Relaxed structures: MoTe2

In a sheet of MoTe2, one Mo atom in 12 was replaced by Al, V or Nb. All runs used one cell of 36 atoms, in which the atoms and the in-plane lattice relaxed.

A sheet of MoTe2, relaxed in r2SCAN+D3(BJ)-ATM:
36
Lattice="0 12.271 0 -10.627 -6.1355 0 0 0 16.6426" pbc="T T F"
Te -8.856 -3.068 6.529
Te -5.314 -3.068 6.529
Te -7.085 0 6.529
Te -3.542 0 6.529
Te 0 0 6.529
Te -8.856 3.068 6.529
Te -5.314 3.068 6.529
Te -1.771 3.068 6.529
Te -7.085 6.135 6.529
Te -3.542 6.136 6.529
Te 0 6.136 6.529
Te -1.771 9.203 6.529
Mo -7.085 -4.09 8.322
Mo -8.856 -1.023 8.322
Mo -5.314 -1.023 8.322
Mo -1.771 -1.023 8.322
Mo -7.085 2.045 8.322
Mo -3.542 2.045 8.322
Mo 0 2.045 8.322
Mo -8.856 5.113 8.322
Mo -5.314 5.113 8.322
Mo -1.771 5.113 8.322
Mo -3.542 8.181 8.322
Mo 0 8.181 8.322
Te -8.856 -3.068 10.115
Te -5.314 -3.068 10.115
Te -7.085 0 10.115
Te -3.542 0 10.115
Te 0 0 10.115
Te -8.856 3.068 10.115
Te -5.314 3.068 10.115
Te -1.771 3.068 10.115
Te -7.085 6.135 10.115
Te -3.542 6.136 10.115
Te 0 6.136 10.115
Te -1.771 9.203 10.115

Al substituting for Mo in a sheet of MoTe2, 1 in 12, spin-polarized, relaxed in r2SCAN:
36
Lattice="0 12.4355 0 -10.7694 -6.2177 0 0 0 16.6426" pbc="T T F"
Te -7.128 0.033 6.497
Te -8.972 3.047 6.497
Te -5.439 3.138 6.497
Te -3.642 6.251 6.497
Te -1.797 9.265 6.497
Te -5.33 9.355 6.497
Te -8.887 -3.058 6.568
Te -3.57 0.011 6.566
Te -1.882 3.159 6.568
Te -7.199 6.229 6.566
Te 0 6.195 6.566
Te 0 12.334 6.568
Mo -5.39 -1.04 8.322
Mo -8.862 -0.924 8.322
Mo -7.18 2.073 8.322
Mo -3.744 2.114 8.322
Al 0 2.073 8.322
Mo -8.933 5.028 8.322
Mo -5.379 5.178 8.322
Mo -1.907 5.294 8.322
Mo -7.026 8.331 8.322
Mo -3.59 8.29 8.322
Mo 0 8.297 8.322
Mo -1.836 11.245 8.322
Te -8.887 -3.058 10.076
Te -7.128 0.033 10.147
Te -3.57 0.011 10.078
Te -8.972 3.047 10.147
Te -5.439 3.138 10.147
Te -1.882 3.159 10.076
Te -7.199 6.229 10.078
Te 0 6.195 10.078
Te -3.642 6.251 10.147
Te -1.797 9.265 10.147
Te -5.33 9.355 10.147
Te 0 12.334 10.076

Al substituting for Mo in a sheet of MoTe2, 1 in 12, spin-polarized, relaxed in PBEsol (doubtful):
36
Lattice="0 12.1565 0 -10.5278 -6.0782 0 0 0 16.6426" pbc="T T F"
Te -6.966 0.033 6.476
Te -3.487 0.013 6.546
Te -8.771 2.977 6.476
Te -5.319 3.068 6.476
Te -7.04 6.091 6.546
Te -3.562 6.111 6.476
Te 0 6.053 6.546
Te -5.209 9.147 6.476
Te -1.757 9.055 6.476
Te -8.683 -2.987 6.561
Te -1.845 3.091 6.561
Te 0 12.052 6.561
Mo -5.271 -1.017 8.322
Mo -8.665 -0.882 8.322
Mo -7.019 2.026 8.322
Al 0 2.026 8.322
Mo -3.676 2.054 8.322
Mo -8.714 4.906 8.322
Mo -5.257 5.061 8.322
Mo -1.863 5.196 8.322
Mo -6.851 8.133 8.322
Mo -3.509 8.104 8.322
Mo 0 8.112 8.322
Mo -1.814 10.985 8.322
Te -8.683 -2.987 10.083
Te -3.487 0.013 10.098
Te -1.845 3.091 10.083
Te -7.04 6.091 10.098
Te 0 6.053 10.098
Te 0 12.052 10.083
Te -6.966 0.033 10.168
Te -8.771 2.977 10.168
Te -5.319 3.068 10.168
Te -3.562 6.111 10.168
Te -5.209 9.147 10.168
Te -1.757 9.055 10.168

Al substituting for Mo in a sheet of MoTe2, 1 in 12, spin-polarized, relaxed in r2SCAN+D3(BJ)-ATM:
36
Lattice="0 12.3661 0 -10.7094 -6.1831 0 0 0 16.6426" pbc="T T F"
Te -7.089 0.033 6.492
Te -8.922 3.031 6.492
Te -5.409 3.119 6.492
Te -3.621 6.216 6.492
Te -1.788 9.214 6.492
Te -5.301 9.302 6.492
Te -8.84 -3.043 6.567
Te -3.551 0.011 6.563
Te -1.869 3.14 6.567
Te -7.159 6.194 6.563
Te 0 6.161 6.563
Te 0 12.269 6.567
Mo -5.363 -1.035 8.322
Mo -8.812 -0.916 8.322
Mo -7.14 2.061 8.322
Mo -3.725 2.101 8.322
Al 0 2.061 8.322
Mo -8.881 4.998 8.322
Mo -5.346 5.148 8.322
Mo -1.897 5.267 8.322
Mo -3.57 8.244 8.322
Mo -6.984 8.284 8.322
Mo 0 8.254 8.322
Mo -1.828 11.181 8.322
Te -8.84 -3.043 10.077
Te -3.551 0.011 10.081
Te -1.869 3.14 10.077
Te -7.159 6.194 10.081
Te 0 6.161 10.081
Te 0 12.269 10.077
Te -7.089 0.033 10.152
Te -8.922 3.031 10.152
Te -5.409 3.119 10.152
Te -3.621 6.216 10.152
Te -1.788 9.214 10.152
Te -5.301 9.302 10.152

V substituting for Mo in a sheet of MoTe2, 1 in 12, relaxed in r2SCAN+D3(BJ)-ATM:
36
Lattice="0 12.2708 0 -10.6269 -6.1354 0 0 0 16.6426" pbc="T T F"
Te -5.311 -3.066 6.522
Te -7.082 0.001 6.522
Te -3.544 -0.001 6.524
Te -8.856 3.065 6.522
Te -5.316 3.069 6.522
Te -7.082 6.134 6.524
Te -3.544 6.137 6.522
Te 0 6.138 6.524
Te -1.771 9.201 6.522
Te -8.878 -3.081 6.56
Te 0 0.026 6.56
Te -1.748 3.055 6.56
Mo -8.85 -0.996 8.322
Mo -5.315 -1.024 8.322
Mo -7.085 2.045 8.322
Mo -3.569 2.037 8.322
V 0 2.045 8.322
Mo -8.835 5.094 8.322
Mo -5.312 5.112 8.322
Mo -1.777 5.14 8.322
Mo -7.058 8.172 8.322
Mo -3.542 8.181 8.322
Mo 0 8.183 8.322
Mo -1.791 11.23 8.322
Te -8.878 -3.081 10.084
Te -5.311 -3.066 10.121
Te -7.082 0.001 10.121
Te -3.544 -0.001 10.119
Te 0 0.026 10.084
Te -8.856 3.065 10.121
Te -5.316 3.069 10.121
Te -1.748 3.055 10.084
Te -7.082 6.134 10.119
Te -3.544 6.137 10.121
Te 0 6.138 10.119
Te -1.771 9.201 10.121

Nb substituting for Mo in a sheet of MoTe2, 1 in 12, relaxed in r2SCAN:
36
Lattice="0 12.3662 0 -10.7094 -6.1831 0 0 0 16.6426" pbc="T T F"
Te -8.888 -3.07 6.506
Te -5.343 -3.085 6.53
Te -7.128 0.006 6.53
Te -3.56 0.006 6.54
Te -8.924 3.079 6.53
Te -5.366 3.098 6.53
Te -1.822 3.113 6.506
Te -7.15 6.189 6.54
Te -3.581 6.19 6.53
Te 0 6.171 6.54
Te -1.785 9.262 6.53
Te 0 12.324 6.506
Mo -7.118 -4.11 8.322
Mo -8.903 -1.018 8.322
Mo -5.348 -1.027 8.322
Mo -7.14 2.061 8.322
Mo -3.591 2.073 8.322
Nb 0 2.061 8.322
Mo -8.924 5.128 8.322
Mo -5.361 5.156 8.322
Mo -1.806 5.165 8.322
Mo -3.57 8.244 8.322
Mo 0 8.236 8.322
Mo -1.785 11.311 8.322
Te -8.888 -3.07 10.138
Te -5.343 -3.085 10.114
Te -7.128 0.006 10.114
Te -3.56 0.006 10.104
Te -8.924 3.079 10.114
Te -5.366 3.098 10.114
Te -1.822 3.113 10.138
Te -7.15 6.189 10.104
Te -3.581 6.19 10.114
Te 0 6.171 10.104
Te -1.785 9.262 10.114
Te 0 12.324 10.138

Nb substituting for Mo in a sheet of MoTe2, 1 in 12, relaxed in PBEsol:
36
Lattice="0 12.1239 0 -10.4996 -6.062 0 0 0 16.6426" pbc="T T F"
Te -8.715 -3.011 6.492
Te -5.239 -3.025 6.516
Te -6.989 0.006 6.516
Te -3.489 0.006 6.527
Te -8.75 3.019 6.516
Te -5.26 3.037 6.516
Te -1.785 3.051 6.492
Te 0 6.049 6.527
Te -7.011 6.068 6.527
Te -3.511 6.068 6.516
Te -1.75 9.081 6.516
Te 0 12.084 6.492
Mo -6.981 -4.028 8.322
Mo -8.729 -1.001 8.322
Mo -5.243 -1.006 8.322
Mo -7 2.021 8.322
Mo -3.518 2.034 8.322
Nb 0 2.021 8.322
Mo -8.752 5.029 8.322
Mo -5.257 5.056 8.322
Mo -1.771 5.061 8.322
Mo -3.5 8.083 8.322
Mo 0 8.075 8.322
Mo -1.747 11.091 8.322
Te -5.239 -3.025 10.127
Te -6.989 0.006 10.127
Te -3.489 0.006 10.117
Te -8.75 3.019 10.127
Te -5.26 3.037 10.127
Te 0 6.049 10.117
Te -7.011 6.068 10.117
Te -3.511 6.068 10.127
Te -1.75 9.081 10.127
Te -8.715 -3.011 10.152
Te -1.785 3.051 10.152
Te 0 12.084 10.152

Nb substituting for Mo in a sheet of MoTe2, 1 in 12, relaxed in r2SCAN+D3(BJ)-ATM:
36
Lattice="0 12.2992 0 -10.6514 -6.1496 0 0 0 16.6426" pbc="T T F"
Te -8.84 -3.054 6.502
Te -5.315 -3.068 6.526
Te -7.09 0.006 6.526
Te -3.54 0.006 6.537
Te -8.876 3.062 6.526
Te -5.337 3.081 6.526
Te -1.811 3.096 6.502
Te 0 6.138 6.537
Te -7.111 6.156 6.537
Te -3.562 6.156 6.526
Te -1.775 9.212 6.526
Te 0 12.258 6.502
Mo -7.08 -4.088 8.322
Mo -8.855 -1.013 8.322
Mo -5.319 -1.021 8.322
Mo -7.101 2.05 8.322
Nb 0 2.05 8.322
Mo -3.572 2.062 8.322
Mo -8.876 5.1 8.322
Mo -5.332 5.129 8.322
Mo -1.796 5.137 8.322
Mo -3.55 8.199 8.322
Mo 0 8.192 8.322
Mo -1.775 11.25 8.322
Te -8.84 -3.054 10.141
Te -5.315 -3.068 10.117
Te -7.09 0.006 10.117
Te -3.54 0.006 10.107
Te -8.876 3.062 10.117
Te -5.337 3.081 10.117
Te -1.811 3.096 10.141
Te 0 6.138 10.107
Te -7.111 6.156 10.107
Te -3.562 6.156 10.117
Te -1.775 9.212 10.117
Te 0 12.258 10.141
